Relaxed structures: Ti2HfCN2

In Ti2HfCN2, one Hf atom in 4 was replaced by Zr, W or Bi. All runs used one cell of 24 atoms, in which the atoms and the lattice relaxed.

Zr substituting for Hf in Ti2HfCN2 (P-3m1), 1 in 4, relaxed in PBEsol (VASP):
{"group": "P-3m1", "cell": {"a": 6.18, "c": 7.474}, "sites": [["C", "1b", 0, 0, 0.5], ["C", "3f", 0, 0.5, 0.5], ["Hf", "3e", 0, 0.5, 0], ["N", "2d", "1/3", "2/3", 0.8297], ["N", "6i", 0.1686, 0.3371, 0.1726], ["Ti", "2d", "1/3", "2/3", 0.343], ["Ti", "6i", 0.1665, 0.333, 0.657], ["Zr", "1a", 0, 0, 0]]}

W substituting for Hf in Ti2HfCN2 (P-3m1), 1 in 4, relaxed in PBEsol (VASP):
{"group": "P-3m1", "cell": {"a": 6.12, "c": 7.48}, "sites": [["C", "1b", 0, 0, 0.5], ["C", "3f", 0, 0.5, 0.5], ["Hf", "3e", 0, 0.5, 0], ["N", "2d", "1/3", "2/3", 0.8294], ["N", "6i", 0.1672, 0.3343, 0.1733], ["Ti", "2d", "1/3", "2/3", 0.3459], ["Ti", "6i", 0.1635, 0.3271, 0.6623], ["W", "1a", 0, 0, 0]]}

Bi substituting for Hf in Ti2HfCN2 (P-3m1), 1 in 4, relaxed in PBEsol (VASP):
{"group": "P-3m1", "cell": {"a": 6.26, "c": 7.547}, "sites": [["Bi", "1a", 0, 0, 0], ["C", "1b", 0, 0, 0.5], ["C", "3f", 0, 0.5, 0.5], ["Hf", "3e", 0, 0.5, 0], ["N", "2d", "1/3", "2/3", 0.8321], ["N", "6i", 0.1767, 0.3533, 0.1766], ["Ti", "2d", "1/3", "2/3", 0.349], ["Ti", "6i", 0.1685, 0.3369, 0.6529]]}
